Relaxed structures: MgHfAs2

In MgHfAs2, a fraction x of the As atoms was replaced by P. Every composition used one cell of 8 atoms with 4 of these sites, and the atoms and the lattice relaxed.

MgHfAs2 (C2/m), relaxed in r2SCAN (our DFT code):
{"group": "C2/m", "cell": {"a": 6.663, "b": 3.846, "c": 6.78, "beta": 109.1}, "sites": [["As", "4i", 0.248, 0, 0.7442], ["Hf", "2d", 0, 0.5, 0.5], ["Mg", "2a", 0, 0, 0]]}

MgHfAs2 (C2/m), relaxed in PBEsol (our DFT code):
{"group": "C2/m", "cell": {"a": 6.605, "b": 3.802, "c": 6.755, "beta": 108.9}, "sites": [["As", "4i", 0.2483, 0, 0.7448], ["Hf", "2d", 0, 0.5, 0.5], ["Mg", "2a", 0, 0, 0]]}

MgHfAs2 (C2/m), relaxed in MS-B86bl (VASP):
{"group": "C2/m", "cell": {"a": 6.659, "b": 3.836, "c": 6.811, "beta": 108.92}, "sites": [["As", "4i", 0.2476, 0, 0.7431], ["Hf", "2d", 0, 0.5, 0.5], ["Mg", "2a", 0, 0, 0]]}

MgHfAs2 (C2/m), relaxed in r2SCAN+SOC (our DFT code):
{"group": "C2/m", "cell": {"a": 6.662, "b": 3.845, "c": 6.777, "beta": 109.1}, "sites": [["As", "4i", 0.248, 0, 0.7441], ["Hf", "2d", 0, 0.5, 0.5], ["Mg", "2a", 0, 0, 0]]}

MgHfAs2 (C2/m), relaxed in HSE06 (our DFT code):
{"group": "C2/m", "cell": {"a": 6.652, "b": 3.847, "c": 6.793, "beta": 109.07}, "sites": [["As", "4i", 0.2482, 0, 0.7446], ["Hf", "2d", 0, 0.5, 0.5], ["Mg", "2a", 0, 0, 0]]}

MgHfAs2 (C2/m), relaxed in HISS (our DFT code):
{"group": "C2/m", "cell": {"a": 6.654, "b": 3.846, "c": 6.779, "beta": 109.09}, "sites": [["As", "4i", 0.2479, 0, 0.7437], ["Hf", "2d", 0, 0.5, 0.5], ["Mg", "2a", 0, 0, 0]]}

MgHfAs2 (C2/m), relaxed in LDA (SIESTA):
{"group": "C2/m", "cell": {"a": 6.571, "b": 3.783, "c": 6.71, "beta": 108.94}, "sites": [["As", "4i", 0.2479, 0, 0.7438], ["Hf", "2d", 0, 0.5, 0.5], ["Mg", "2a", 0, 0, 0]]}

Mg2Hf2As3P (Pm), relaxed in PBEsol (our DFT code):
{"group": "Pm", "cell": {"a": 6.555, "b": 3.772, "c": 6.701, "beta": 108.88}, "sites": [["As", "1a", 0.2477, 0, 0.7444], ["As", "1a", 0.7501, 0, 0.2494], ["As", "1b", 0.7487, 0.5, 0.7451], ["Hf", "1a", 0.4952, 0, 0.4923], ["Hf", "1b", 0.0009, 0.5, 0.4959], ["Mg", "1a", 0.0097, 0, 0.0082], ["Mg", "1b", 0.4937, 0.5, 0.0022], ["P", "1b", 0.254, 0.5, 0.2626]]}

Mg2Hf2As3P (Pm), relaxed in HSE06 (our DFT code):
{"group": "Pm", "cell": {"a": 6.603, "b": 3.817, "c": 6.738, "beta": 109.06}, "sites": [["As", "1a", 0.2474, 0, 0.7448], ["As", "1a", 0.7499, 0, 0.2498], ["As", "1b", 0.749, 0.5, 0.7445], ["Hf", "1a", 0.496, 0, 0.4936], ["Hf", "1b", 0.0007, 0.5, 0.4958], ["Mg", "1a", 0.0083, 0, 0.0073], ["Mg", "1b", 0.4944, 0.5, 0.0015], ["P", "1b", 0.2543, 0.5, 0.2627]]}

MgHfAsP (P2/m), relaxed in PBEsol (our DFT code):
{"group": "P2/m", "cell": {"a": 6.509, "b": 3.748, "c": 6.645, "beta": 108.92}, "sites": [["As", "2m", 0.2493, 0, 0.75], ["Hf", "1f", 0, 0.5, 0.5], ["Hf", "1g", 0.5, 0, 0.5], ["Mg", "1a", 0, 0, 0], ["Mg", "1e", 0.5, 0.5, 0], ["P", "2n", 0.2536, 0.5, 0.2626]]}

MgHfAsP (P2/m), relaxed in MS-B86bl (VASP):
{"group": "P2/m", "cell": {"a": 6.565, "b": 3.785, "c": 6.703, "beta": 108.96}, "sites": [["As", "2m", 0.2486, 0, 0.7481], ["Hf", "1f", 0, 0.5, 0.5], ["Hf", "1g", 0.5, 0, 0.5], ["Mg", "1a", 0, 0, 0], ["Mg", "1e", 0.5, 0.5, 0], ["P", "2n", 0.254, 0.5, 0.2637]]}

MgHfAsP (P2/m), relaxed in r2SCAN+SOC (our DFT code):
{"group": "P2/m", "cell": {"a": 6.565, "b": 3.79, "c": 6.675, "beta": 109.09}, "sites": [["As", "2m", 0.249, 0, 0.7494], ["Hf", "1f", 0, 0.5, 0.5], ["Hf", "1g", 0.5, 0, 0.5], ["Mg", "1a", 0, 0, 0], ["Mg", "1e", 0.5, 0.5, 0], ["P", "2n", 0.2538, 0.5, 0.2635]]}

MgHfAsP (P2/m), relaxed in HSE06 (our DFT code):
{"group": "P2/m", "cell": {"a": 6.558, "b": 3.792, "c": 6.681, "beta": 109.07}, "sites": [["As", "2m", 0.2493, 0, 0.7502], ["Hf", "1f", 0, 0.5, 0.5], ["Hf", "1g", 0.5, 0, 0.5], ["Mg", "1a", 0, 0, 0], ["Mg", "1e", 0.5, 0.5, 0], ["P", "2n", 0.2535, 0.5, 0.263]]}

MgHfAsP (P2/m), relaxed in HISS (our DFT code):
{"group": "P2/m", "cell": {"a": 6.559, "b": 3.791, "c": 6.672, "beta": 109.08}, "sites": [["As", "2m", 0.2489, 0, 0.7492], ["Hf", "1f", 0, 0.5, 0.5], ["Hf", "1g", 0.5, 0, 0.5], ["Mg", "1a", 0, 0, 0], ["Mg", "1e", 0.5, 0.5, 0], ["P", "2n", 0.2538, 0.5, 0.2638]]}

MgHfAsP (P2/m), relaxed in LDA (SIESTA):
{"group": "P2/m", "cell": {"a": 6.468, "b": 3.726, "c": 6.603, "beta": 108.9}, "sites": [["As", "2m", 0.2489, 0, 0.7493], ["Hf", "1f", 0, 0.5, 0.5], ["Hf", "1g", 0.5, 0, 0.5], ["Mg", "1a", 0, 0, 0], ["Mg", "1e", 0.5, 0.5, 0], ["P", "2n", 0.2541, 0.5, 0.2641]]}

Mg2Hf2AsP3 (Pm), relaxed in PBEsol (our DFT code):
{"group": "Pm", "cell": {"a": 6.459, "b": 3.717, "c": 6.586, "beta": 108.95}, "sites": [["As", "1a", 0.2497, 0, 0.7509], ["Hf", "1a", 0.5008, 0, 0.4966], ["Hf", "1b", 0.9954, 0.5, 0.4919], ["Mg", "1a", 0.9939, 0, 0.0019], ["Mg", "1b", 0.5094, 0.5, 0.0076], ["P", "1a", 0.7526, 0, 0.257], ["P", "1b", 0.252, 0.5, 0.2566], ["P", "1b", 0.7462, 0.5, 0.7376]]}

Mg2Hf2AsP3 (Pm), relaxed in HSE06 (our DFT code):
{"group": "Pm", "cell": {"a": 6.509, "b": 3.761, "c": 6.622, "beta": 109.11}, "sites": [["As", "1a", 0.25, 0, 0.7506], ["Hf", "1a", 0.5006, 0, 0.4965], ["Hf", "1b", 0.9961, 0.5, 0.4931], ["Mg", "1a", 0.9946, 0, 0.0013], ["Mg", "1b", 0.5081, 0.5, 0.0068], ["P", "1a", 0.7529, 0, 0.2568], ["P", "1b", 0.2517, 0.5, 0.2572], ["P", "1b", 0.7461, 0.5, 0.7377]]}

MgHfP2 (R-3m), relaxed in r2SCAN (our DFT code):
{"group": "R-3m", "cell": {"a": 3.736, "c": 18.601}, "sites": [["Hf", "3b", 0, 0, 0.5], ["Mg", "3a", 0, 0, 0], ["P", "6c", 0, 0, 0.2476]]}

MgHfP2 (started in R-3m), relaxed in PBEsol (our DFT code):
{"group": "C2/m", "cell": {"a": 6.412, "b": 3.693, "c": 6.524, "beta": 109.03}, "sites": [["Hf", "2d", 0, 0.5, 0.5], ["Mg", "2a", 0, 0, 0], ["P", "4i", 0.2478, 0, 0.7435]]}

MgHfP2 (started in R-3m), relaxed in MS-B86bl (VASP):
{"group": "C2/m", "cell": {"a": 6.471, "b": 3.733, "c": 6.586, "beta": 109.08}, "sites": [["Hf", "2d", 0, 0.5, 0.5], ["Mg", "2a", 0, 0, 0], ["P", "4i", 0.2473, 0, 0.742]]}

MgHfP2 (R-3m), relaxed in r2SCAN+SOC (our DFT code):
{"group": "R-3m", "cell": {"a": 3.734, "c": 18.598}, "sites": [["Hf", "3b", 0, 0, 0.5], ["Mg", "3a", 0, 0, 0], ["P", "6c", 0, 0, 0.2475]]}

MgHfP2 (started in R-3m), relaxed in HSE06 (our DFT code):
{"group": "C2/m", "cell": {"a": 6.462, "b": 3.735, "c": 6.562, "beta": 109.17}, "sites": [["Hf", "2d", 0, 0.5, 0.5], ["Mg", "2a", 0, 0, 0], ["P", "4i", 0.2479, 0, 0.7434]]}

MgHfP2 (started in R-3m), relaxed in HISS (our DFT code):
{"group": "C2/m", "cell": {"a": 6.463, "b": 3.735, "c": 6.556, "beta": 109.18}, "sites": [["Hf", "2d", 0, 0.5, 0.5], ["Mg", "2a", 0, 0, 0], ["P", "4i", 0.2476, 0, 0.7425]]}

MgHfP2 (started in R-3m), relaxed in LDA (SIESTA):
{"group": "C2/m", "cell": {"a": 6.367, "b": 3.667, "c": 6.486, "beta": 109.0}, "sites": [["Hf", "2d", 0, 0.5, 0.5], ["Mg", "2a", 0, 0, 0], ["P", "4i", 0.2474, 0, 0.7424]]}
